Relaxed structures: Ti2Hf3C3N2

One point defect at a time was put into Ti2Hf3C3N2: C vacancy (site 3 of 3); H interstitial. The perfect cell has 40 atoms. Its lattice was held, and the atoms relaxed.

Ti2Hf3C3N2 (R3m), relaxed in r2SCAN:
{"group": "R3m", "cell": {"a": 3.176, "c": 38.773}, "sites": [["C", "3a", 0, 0, 0.1011], ["C", "3a", 0, 0, 0.6966], ["C", "3a", 0, 0, 0.8988], ["Hf", "3a", 0, 0, 0.3987], ["Hf", "3a", 0, 0, 0.5996], ["Hf", "3a", 0, 0, 0.8012], ["N", "3a", 0, 0, 0.3004], ["N", "3a", 0, 0, 0.5022], ["Ti", "3a", 0, 0, 0], ["Ti", "3a", 0, 0, 0.2015]]}

Ti2Hf3C3N2 (R3m), relaxed in PBEsol:
{"group": "R3m", "cell": {"a": 3.155, "c": 38.489}, "sites": [["C", "3a", 0, 0, 0.1009], ["C", "3a", 0, 0, 0.6965], ["C", "3a", 0, 0, 0.8987], ["Hf", "3a", 0, 0, 0.3986], ["Hf", "3a", 0, 0, 0.5997], ["Hf", "3a", 0, 0, 0.8014], ["N", "3a", 0, 0, 0.3006], ["N", "3a", 0, 0, 0.5024], ["Ti", "3a", 0, 0, 0.2014], ["Ti", "3a", 0, 0, 0.9997]]}

A neutral C vacancy (site 3 of 3) in Ti2Hf3C3N2 (R3m), 40-atom cell, relaxed in r2SCAN:
{"group": "R3m", "cell": {"a": 6.351, "c": 38.773}, "sites": [["C", "3a", 0, 0, 0.1001], ["C", "3a", 0, 0, 0.8986], ["C", "9b", 0.0014, 0.5007, 0.6966], ["C", "9b", 0.1669, 0.3337, 0.2321], ["C", "9b", 0.167, 0.334, 0.4343], ["Hf", "3a", 0, 0, 0.3985], ["Hf", "3a", 0, 0, 0.6003], ["Hf", "3a", 0, 0, 0.8008], ["Hf", "9b", 0.0013, 0.5007, 0.5996], ["Hf", "9b", 0.1671, 0.3342, 0.1346], ["Hf", "9b", 0.1694, 0.3388, 0.7327], ["N", "3a", 0, 0, 0.3013], ["N", "3a", 0, 0, 0.5023], ["N", "9b", 0, 0.5, 0.5024], ["N", "9b", 0.0032, 0.5016, 0.3007], ["Ti", "3a", 0, 0, 0.001], ["Ti", "3a", 0, 0, 0.2015], ["Ti", "9b", 0.0001, 0.5001, 0.2016], ["Ti", "9b", 0.0185, 0.5093, 0.9983]]}

A neutral C vacancy (site 3 of 3) in Ti2Hf3C3N2 (R3m), 40-atom cell, relaxed in PBEsol:
{"group": "R3m", "cell": {"a": 6.309, "c": 38.489}, "sites": [["C", "3a", 0, 0, 0.1], ["C", "3a", 0, 0, 0.8985], ["C", "9b", 0.0012, 0.5006, 0.6966], ["C", "9b", 0.1669, 0.3338, 0.232], ["C", "9b", 0.167, 0.3341, 0.4342], ["Hf", "3a", 0, 0, 0.3984], ["Hf", "3a", 0, 0, 0.6004], ["Hf", "3a", 0, 0, 0.801], ["Hf", "9b", 0.0012, 0.5006, 0.5997], ["Hf", "9b", 0.167, 0.334, 0.1348], ["Hf", "9b", 0.1693, 0.3386, 0.7327], ["N", "3a", 0, 0, 0.3014], ["N", "3a", 0, 0, 0.5026], ["N", "9b", 0.0002, 0.5001, 0.5026], ["N", "9b", 0.003, 0.5015, 0.301], ["Ti", "3a", 0, 0, 0.0006], ["Ti", "3a", 0, 0, 0.2014], ["Ti", "9b", 0.0002, 0.5001, 0.2015], ["Ti", "9b", 0.018, 0.509, 0.9981]]}

A neutral H interstitial in Ti2Hf3C3N2 (R3m), 40-atom cell, relaxed in r2SCAN:
41
Lattice="3.1756 5.5002 0 3.1756 -5.5002 0 -3.1756 1.8334 -12.9244" pbc="T T T"
C -0.014 -0.008 -11.795
C 1.562 2.741 -11.804
C -1.548 2.773 -11.807
C -0.021 5.483 -11.804
H 0.673 -3.278 -11.492
Hf -0.03 -1.803 -10.386
Hf -1.576 0.876 -10.386
Hf 1.584 0.915 -10.422
Hf -0.006 3.663 -10.413
C 1.577 -0.921 -9.033
C -0.009 1.826 -9.033
C 3.169 1.83 -9.038
C 1.582 4.58 -9.027
Hf 1.576 -2.757 -7.733
Hf -0.005 -0.003 -7.721
Hf 3.163 -0.005 -7.731
Hf 1.577 2.742 -7.731
N 3.164 -1.84 -6.412
N 1.576 0.91 -6.412
N 4.75 0.909 -6.411
N 3.162 3.659 -6.411
Ti 1.573 -0.928 -5.144
Ti -0.017 1.826 -5.144
Ti 3.156 1.822 -5.146
Ti 1.57 4.573 -5.146
C 1.569 -2.761 -3.967
C -0.018 -0.011 -3.965
C 3.153 -0.011 -3.964
C 1.567 2.736 -3.964
Hf 4.739 0.912 -2.657
Hf 3.159 3.648 -2.657
Hf 3.154 -1.846 -2.638
Hf 1.566 0.904 -2.64
N 3.145 -3.682 -1.321
N 1.559 -0.936 -1.321
N 4.74 -0.93 -1.319
N 3.155 1.821 -1.319
Ti 6.243 -0.063 -0.14
Ti 4.739 -2.74 -0.04
Ti 3.172 -0.026 -0.04
Ti 4.734 2.733 -0.039

A neutral H interstitial in Ti2Hf3C3N2 (R3m), 40-atom cell, relaxed in PBEsol:
41
Lattice="3.1547 5.4641 0 3.1547 -5.4641 0 -3.1547 1.8214 -12.8297" pbc="T T T"
C -0.012 -0.007 -11.713
C -1.547 2.75 -11.724
C 1.555 2.724 -11.721
C -0.018 5.448 -11.721
H 0.636 -3.276 -11.392
Hf -0.028 -1.79 -10.312
Hf -1.564 0.871 -10.312
Hf 1.574 0.909 -10.348
Hf -0.007 3.639 -10.339
C 1.568 -0.913 -8.971
C -0.007 1.815 -8.971
C 3.149 1.818 -8.977
C 1.57 4.549 -8.963
Hf 1.566 -2.738 -7.669
Hf -0.006 -0.003 -7.658
Hf 3.143 -0.005 -7.667
Hf 1.567 2.725 -7.667
N 3.144 -1.828 -6.355
N 1.566 0.904 -6.353
N 4.719 0.903 -6.353
N 3.142 3.635 -6.353
Ti 1.563 -0.921 -5.113
Ti -0.016 1.814 -5.113
Ti 3.137 1.811 -5.114
Ti 1.56 4.544 -5.113
C 1.56 -2.742 -3.944
C -0.017 -0.01 -3.941
C 3.134 -0.011 -3.941
C 1.558 2.719 -3.941
Hf 3.134 -1.833 -2.615
Hf 1.557 0.899 -2.619
Hf 4.709 0.905 -2.633
Hf 3.138 3.626 -2.633
N 3.126 -3.656 -1.303
N 1.552 -0.929 -1.303
N 4.708 -0.925 -1.305
N 3.134 1.81 -1.3
Ti 4.708 -2.725 -0.052
Ti 6.213 -0.055 -0.148
Ti 3.149 -0.025 -0.052
Ti 4.705 2.717 -0.05
